Computed properties of Ge3Si6C5 (R3m)

The starting structure is that of C (Fd-3m), with 3/7 of the C replaced by Si and 3/14 of the C replaced by Ge in one ordered arrangement.

Structure relaxed by r2SCAN+rVV10 in the program VASP. Relaxed separately: rev-vdW-DF2 (VASP).

Computing times, on virtual CPUs of a shared Intel Xeon server
Method | k-points | One run
r2SCAN+rVV10 (VASP) | 13×13×13 | 4.8 min on 16 CPUs
rev-vdW-DF2 (VASP) | 13×13×13 | 3.2 min on 12 CPUs
v2-sregTM (VASP) | 13×13×13 | 3.8 min on 16 CPUs
One run is the wall time to compute the 14-atom cell from scratch, at fixed geometry with those k-points, plus any analysis of its bands, orbitals and charges, which differs between methods.

A machine-learned potential finds that this structure, once disturbed, distorts and gains at least 118 meV per atom. The formation energy's elemental references include diamond-cubic C. The density of states is a broadened average over interpolated bands, and can be 20% or more from the value at the Fermi level itself.

The crystal is trigonal (R3m). Its primitive cell in POSCAR format:
Ge3Si6C5
1.0
-2.9306 0 0
1.4653 -2.538 0
1.4653 0.846 24.177
C Si Ge
5 6 3
Direct
0.1224 0.5612 0.6836
0.7759 0.888 0.6639
0.9169 0.4585 0.3754
0.5071 0.7536 0.2607
0.4653 0.7326 0.1979
0.5618 0.2809 0.8427
0.1765 0.5883 0.7648
0.7212 0.8606 0.5819
0.3348 0.1674 0.5022
0.2691 0.1346 0.4037
0.1105 0.0553 0.1658
0.0431 0.0215 0.0646
0.632 0.316 0.948
0.8633 0.4317 0.295

Formation energy (eV/atom): r2SCAN+rVV10 gives 0.610, rev-vdW-DF2 gives 0.559
Volume per atom (Å³): r2SCAN+rVV10 gives 12.84, rev-vdW-DF2 gives 13.08
Density of states within 0.4 eV of E_F (states/eV per atom): r2SCAN+rVV10 gives 0.24, rev-vdW-DF2 gives 0.27

It has no band gap in r2SCAN+rVV10. The tight-binding model GFN1-xTB disagrees on the volume per atom, giving 14.22 Å³.

In r2SCAN+rVV10 it is unstable against its elements.